Relaxed structures: HfO2

The crystal structure of HfO2 was changed from Pca21 to P21/c, fluorite or anatase. The composition was held, and the atoms and the lattice relaxed within each structure's symmetry.

HfO2 (Fm-3m), unstable to distortion according to a learned potential, relaxed in r2SCAN:
{"group": "Fm-3m", "cell": {"a": 5.058}, "sites": [["Hf", "4a", 0, 0, 0], ["O", "8c", 0.25, 0.25, 0.25]]}

HfO2 (I41/amd), relaxed in r2SCAN:
{"group": "I4_1/amd", "origin": 2, "cell": {"a": 3.993, "c": 10.545}, "sites": [["Hf", "4a", 0, 0.25, 0.875], ["O", "8e", 0, 0.25, 0.0771]]}
